Tetragonal TaZnGaMg from first principles

TaZnGaMg was derived from TaZnGaAl (I-4m2) by replacing Al by Mg.

Structure relaxed by r2SCAN in our DFT code. Relaxed separately: the hybrid HSE06 (our DFT code).

Computing times, on virtual CPUs of a shared AMD EPYC server
Method | k-points | One run
r2SCAN (our DFT code) | 10×10×10 | 41 s on 1 CPU
SCAN (GPAW) | 10×10×10 | not given
rMS-RPBEl (VASP) | 10×10×10 | not given
HSE06 (our DFT code) | 8×8×8 | 48 s on 4 CPUs
HISS (our DFT code) | 8×8×8 | 67 s on 2 CPUs
One run is the wall time to compute the 4-atom cell from scratch, at fixed geometry with those k-points, plus any analysis of its bands, orbitals and charges, which differs between methods.

A machine-learned potential finds that this structure, once disturbed, distorts and gains at least 5 meV per atom. The plasma energy is the unscreened one, from the bands' slopes on the Fermi surface, which was sampled on a fine grid of its own, and not on the k-mesh. It is not the plasmon's energy, which is shifted by transitions between bands. Among metals that have been measured, Drude fits to optical data mostly come within 10% of such values for simple and noble metals. They are up to about 40% lower for transition metals and their compounds, and lower still for strongly correlated ones. The mean over directions is a root mean square. Spin-orbit coupling can matter with Ta: in tests on metals with 5d elements, it lowered the plasma energy by 5% typically and 17% at most. The product ρλ of resistivity and mean free path follows from the Fermi surface alone, which was sampled on a fine grid of its own, and not on the k-mesh. It assumes one mean free path λ for all electrons, and gives neither ρ nor λ by itself. The smaller it is, the less resistivity a thin film's or wire's surfaces add. As a guide to real films it is rough: among metals that have been measured, fits to resistivity against thickness match it for some, and are larger for most, at times tenfold. The mean over directions is a harmonic one, and can be far from the value in any one direction: here the values in the basal plane and along c differ by a factor of up to 1.6. Spin-orbit coupling can matter with Ta: in tests on W and Pt, it raised ρλ by 10 to 25%. HSE06 tends to make a metal's bands too wide and its moments too large, so a GGA is often nearer to measurement.

The crystal is tetragonal, I-4m2 (No. 119), with a = 4.062 Å, c = 7.906 Å. Its sites are Mg 2b (0, 0, 1/2); Zn 2d (1/2, 0, 1/4); Ga 2c (0, 1/2, 1/4); Ta 2a (0, 0, 0).

Property | r2SCAN | HSE06
Formation energy (eV/atom) | 0.127 | 0.153
Volume per atom (Å³) | 16.31 | 16.53
Drude plasma energy (mean over directions), in eV | 4.21 | n/a
Resistivity times mean free path, ρλ (mean over directions), in 10⁻¹⁶ Ω m² | 11.2 | n/a

It has no band gap in r2SCAN, and the states at the Fermi level are mainly Ta d. It has none in HSE06 or HISS either.

At 0 K, r2SCAN finds no imaginary vibration at the zone centre. In r2SCAN it is unstable against its elements.